Relaxed structures: FePt3Ga

Films of FePt3Ga with (100) faces were cut to different thicknesses. Each has the bulk's composition, and bare surfaces. Indices refer to the conventional cell of the ordered crystal (C2/c). The in-plane lattice was held at the bulk's, and all atoms relaxed.

FePt3Ga (C2/c), spin-polarized, relaxed in r2SCAN+rVV10:
{"group": "C2/c", "cell": {"a": 4.477, "b": 14.763, "c": 4.478, "beta": 102.85}, "sites": [["Fe", "4e", 0, 0.1466, 0.75], ["Ga", "4e", 0, 0.3516, 0.75], ["Pt", "4e", 0, 0.0584, 0.25], ["Pt", "4e", 0, 0.2492, 0.25], ["Pt", "4e", 0, 0.4386, 0.25]]}

The (100) surface of FePt3Ga (C2/c), 4.4 Å film, spin-polarized, relaxed in r2SCAN:
20
Lattice="4.4911 0 0 0 14.8421 0 0 0 15.1831" pbc="T T F"
Ga 4.208 2.354 6.228
Ga 1.962 12.488 6.228
Pt 1.962 1.049 6.381
Pt 4.208 13.793 6.381
Pt 1.962 3.812 6.48
Pt 4.208 11.03 6.48
Fe 4.208 5.236 6.621
Fe 1.962 9.606 6.621
Pt 1.962 6.519 6.879
Pt 4.208 8.323 6.879
Pt 4.208 0.902 8.304
Pt 1.963 13.94 8.304
Fe 1.963 2.185 8.563
Fe 4.208 12.657 8.563
Pt 4.208 3.609 8.703
Pt 1.963 11.233 8.703
Pt 4.208 6.372 8.802
Pt 1.963 8.47 8.802
Ga 1.963 5.067 8.955
Ga 4.208 9.775 8.955

The (100) surface of FePt3Ga (C2/c), 4.4 Å film, spin-polarized, relaxed in PBEsol:
20
Lattice="4.5096 0 0 0 14.4906 0 0 0 15.1831" pbc="T T F"
Ga 4.224 2.265 6.256
Ga 1.97 12.226 6.256
Pt 1.97 0.979 6.364
Pt 4.224 13.512 6.364
Pt 1.97 3.719 6.539
Pt 4.225 10.771 6.539
Fe 4.224 5.176 6.619
Fe 1.97 9.314 6.619
Pt 1.97 6.415 6.796
Pt 4.225 8.075 6.796
Pt 4.226 0.83 8.387
Pt 1.971 13.661 8.387
Fe 1.972 2.069 8.564
Pt 4.226 3.526 8.644
Pt 1.971 10.965 8.644
Fe 4.226 12.422 8.564
Pt 4.226 6.267 8.819
Pt 1.972 8.224 8.819
Ga 1.972 4.981 8.927
Ga 4.226 9.51 8.927

The (100) surface of FePt3Ga (C2/c), 4.4 Å film, spin-polarized, relaxed in r2SCAN+rVV10:
20
Lattice="4.4776 0 0 0 14.7634 0 0 0 15.1831" pbc="T T F"
Ga 4.195 2.327 6.228
Ga 1.957 12.436 6.228
Pt 1.957 1.028 6.387
Pt 4.195 13.736 6.387
Pt 1.957 3.784 6.498
Pt 4.195 10.98 6.498
Fe 4.195 5.217 6.61
Fe 1.957 9.546 6.61
Pt 1.957 6.488 6.863
Pt 4.195 8.275 6.863
Pt 4.195 0.894 8.321
Pt 1.957 13.87 8.321
Fe 1.957 2.165 8.573
Fe 4.195 12.599 8.573
Pt 4.195 3.598 8.685
Pt 1.957 11.165 8.685
Pt 4.195 6.354 8.796
Pt 1.957 8.41 8.796
Ga 1.957 5.054 8.955
Ga 4.195 9.709 8.955

The (100) surface of FePt3Ga (C2/c), 6.5 Å film, spin-polarized, relaxed in r2SCAN:
30
Lattice="4.4911 0 0 0 14.8421 0 0 0 17.3661" pbc="T T F"
Ga 4.175 2.148 6.394
Fe 4.34 5.249 6.428
Fe 2.095 9.593 6.428
Ga 1.93 12.694 6.394
Pt 1.891 0.93 6.519
Pt 4.137 13.912 6.519
Pt 2.115 3.742 6.562
Pt 4.361 11.1 6.562
Pt 2.102 6.555 6.665
Pt 4.348 8.287 6.665
Pt 4.488 0.875 8.683
Fe 2.242 2.127 8.683
Pt 4.488 3.64 8.683
Ga 2.242 5.102 8.683
Pt 4.488 6.394 8.683
Pt 2.242 8.448 8.683
Ga 4.488 9.74 8.683
Pt 2.242 11.202 8.683
Fe 4.488 12.715 8.683
Pt 2.242 13.967 8.683
Pt 2.383 6.555 10.701
Pt 0.137 8.287 10.701
Pt 2.593 0.93 10.847
Pt 2.37 3.742 10.804
Pt 0.124 11.1 10.804
Pt 0.348 13.912 10.847
Fe 0.144 5.249 10.938
Fe 2.39 9.593 10.938
Ga 0.31 2.148 10.972
Ga 2.555 12.694 10.972

The (100) surface of FePt3Ga (C2/c), 6.5 Å film, spin-polarized, relaxed in PBEsol:
30
Lattice="4.5096 0 0 0 14.4906 0 0 0 17.3661" pbc="T T F"
Ga 4.076 2.123 6.411
Ga 1.822 12.367 6.411
Pt 1.783 0.9 6.513
Fe 4.214 5.173 6.453
Fe 1.959 9.317 6.453
Pt 4.038 13.591 6.513
Pt 2.002 3.691 6.591
Pt 1.959 6.461 6.58
Pt 4.213 8.029 6.58
Pt 4.257 10.799 6.591
Pt 4.506 0.811 8.683
Fe 2.252 2.064 8.683
Pt 4.506 3.57 8.683
Ga 2.252 5.063 8.683
Pt 4.506 6.292 8.683
Pt 2.252 8.198 8.683
Ga 4.506 9.428 8.683
Pt 2.252 10.921 8.683
Fe 4.506 12.427 8.683
Pt 2.252 13.68 8.683
Pt 2.501 3.691 10.775
Pt 2.545 6.461 10.786
Pt 0.29 8.029 10.786
Pt 0.247 10.799 10.775
Pt 2.72 0.9 10.853
Fe 0.29 5.173 10.913
Fe 2.545 9.317 10.913
Pt 0.465 13.591 10.853
Ga 0.427 2.123 10.955
Ga 2.682 12.367 10.955

The (100) surface of FePt3Ga (C2/c), 6.5 Å film, spin-polarized, relaxed in r2SCAN+rVV10:
30
Lattice="4.4776 0 0 0 14.7634 0 0 0 17.3661" pbc="T T F"
Ga 4.17 2.144 6.393
Fe 4.319 5.222 6.428
Fe 2.08 9.541 6.428
Ga 1.931 12.62 6.393
Pt 1.894 0.918 6.525
Pt 4.133 13.846 6.525
Pt 2.097 3.719 6.568
Pt 4.336 11.044 6.568
Pt 2.088 6.524 6.665
Pt 4.327 8.24 6.665
Pt 4.475 0.871 8.683
Fe 2.236 2.117 8.683
Pt 4.475 3.623 8.683
Ga 2.236 5.078 8.683
Pt 4.475 6.366 8.683
Pt 2.236 8.397 8.683
Ga 4.475 9.685 8.683
Pt 2.236 11.14 8.683
Fe 4.475 12.647 8.683
Pt 2.236 13.893 8.683
Pt 2.383 6.524 10.701
Pt 0.144 8.24 10.701
Pt 2.578 0.918 10.841
Pt 2.374 3.719 10.799
Pt 0.135 11.044 10.799
Pt 0.339 13.846 10.841
Fe 0.152 5.222 10.938
Fe 2.391 9.541 10.938
Ga 0.302 2.144 10.973
Ga 2.54 12.62 10.973

The (100) surface of FePt3Ga (C2/c), 8.7 Å film, spin-polarized, relaxed in r2SCAN:
40
Lattice="4.4911 0 0 0 14.8421 0 0 0 19.5492" pbc="T T F"
Ga 4.164 2.156 6.377
Fe 4.271 5.272 6.433
Fe 2.026 9.57 6.433
Ga 1.919 12.686 6.377
Pt 1.883 0.91 6.536
Pt 4.128 13.932 6.536
Pt 2.08 3.743 6.577
Pt 2.025 6.546 6.625
Pt 4.27 8.296 6.625
Pt 4.326 11.099 6.577
Pt 0.019 3.685 8.642
Pt 2.264 11.157 8.642
Pt 0.021 0.878 8.704
Fe 2.284 2.167 8.657
Ga 2.278 5.165 8.715
Pt 0.026 6.457 8.678
Pt 2.272 8.385 8.678
Ga 0.033 9.677 8.715
Fe 0.039 12.675 8.657
Pt 2.266 13.964 8.704
Ga 0.521 2.256 10.834
Pt 2.778 6.543 10.845
Pt 0.533 8.299 10.845
Ga 2.766 12.586 10.834
Pt 2.773 0.964 10.871
Pt 2.78 3.736 10.907
Fe 0.515 5.254 10.892
Fe 2.761 9.588 10.892
Pt 0.535 11.106 10.907
Pt 0.527 13.878 10.871
Pt 0.775 0.875 12.924
Pt 3.02 13.967 12.924
Pt 0.719 3.678 12.972
Pt 0.917 6.511 13.013
Pt 3.162 8.331 13.013
Pt 2.965 11.165 12.972
Fe 3.019 2.149 13.116
Fe 0.774 12.693 13.116
Ga 3.126 5.265 13.172
Ga 0.88 9.577 13.172

The (100) surface of FePt3Ga (C2/c), 8.7 Å film, spin-polarized, relaxed in PBEsol:
40
Lattice="4.5096 0 0 0 14.4906 0 0 0 19.5492" pbc="T T F"
Ga 4.034 2.147 6.366
Ga 1.779 12.343 6.366
Pt 1.74 0.897 6.499
Fe 4.137 5.213 6.486
Fe 1.882 9.278 6.486
Pt 3.995 13.594 6.499
Pt 1.95 3.711 6.599
Pt 1.876 6.464 6.608
Pt 4.13 8.026 6.608
Pt 4.205 10.779 6.599
Pt 4.47 0.822 8.648
Fe 2.235 2.109 8.642
Pt 4.461 3.599 8.625
Pt 2.207 10.891 8.625
Fe 4.489 12.381 8.642
Pt 2.215 13.668 8.648
Ga 2.255 5.069 8.749
Pt 0.009 6.339 8.736
Pt 2.263 8.151 8.736
Ga 0 9.422 8.749
Pt 2.802 0.906 10.813
Ga 0.556 2.177 10.8
Ga 2.81 12.314 10.8
Pt 0.547 13.585 10.813
Pt 2.859 3.646 10.924
Fe 0.576 5.136 10.907
Pt 2.85 6.423 10.901
Pt 0.596 8.068 10.901
Fe 2.831 9.355 10.907
Pt 0.604 10.844 10.924
Pt 0.935 0.781 12.941
Pt 3.19 13.71 12.941
Pt 0.86 3.534 12.95
Pt 1.071 6.349 13.05
Pt 3.325 8.142 13.05
Pt 3.115 10.957 12.95
Fe 3.183 2.033 13.063
Fe 0.928 12.458 13.063
Ga 3.287 5.098 13.183
Ga 1.032 9.392 13.183

The (100) surface of FePt3Ga (C2/c), 8.7 Å film, spin-polarized, relaxed in r2SCAN+rVV10:
40
Lattice="4.4776 0 0 0 14.7634 0 0 0 19.5492" pbc="T T F"
Ga 4.15 2.148 6.38
Fe 4.249 5.244 6.435
Fe 2.01 9.52 6.435
Ga 1.911 12.615 6.38
Pt 1.875 0.899 6.544
Pt 4.114 13.865 6.544
Pt 2.061 3.721 6.586
Pt 2.009 6.515 6.627
Pt 4.248 8.248 6.627
Pt 4.3 11.042 6.586
Pt 0.014 3.665 8.644
Pt 2.253 11.098 8.644
Pt 0.02 0.869 8.709
Fe 2.276 2.155 8.663
Ga 2.268 5.139 8.717
Pt 0.023 6.427 8.679
Pt 2.262 8.336 8.679
Ga 0.03 9.625 8.717
Fe 0.037 12.609 8.663
Pt 2.259 13.894 8.709
Ga 0.522 2.243 10.832
Pt 2.77 6.513 10.841
Pt 0.532 8.251 10.841
Ga 2.761 12.52 10.832
Pt 2.768 0.954 10.87
Pt 2.777 3.717 10.905
Fe 0.515 5.227 10.886
Fe 2.754 9.536 10.886
Pt 0.538 11.047 10.905
Pt 0.529 13.809 10.87
Pt 0.782 0.867 12.922
Pt 3.02 13.897 12.922
Pt 0.73 3.66 12.963
Pt 0.915 6.483 13.005
Pt 3.154 8.281 13.005
Pt 2.968 11.103 12.963
Fe 3.02 2.138 13.114
Fe 0.781 12.625 13.114
Ga 3.119 5.233 13.169
Ga 0.88 9.53 13.169
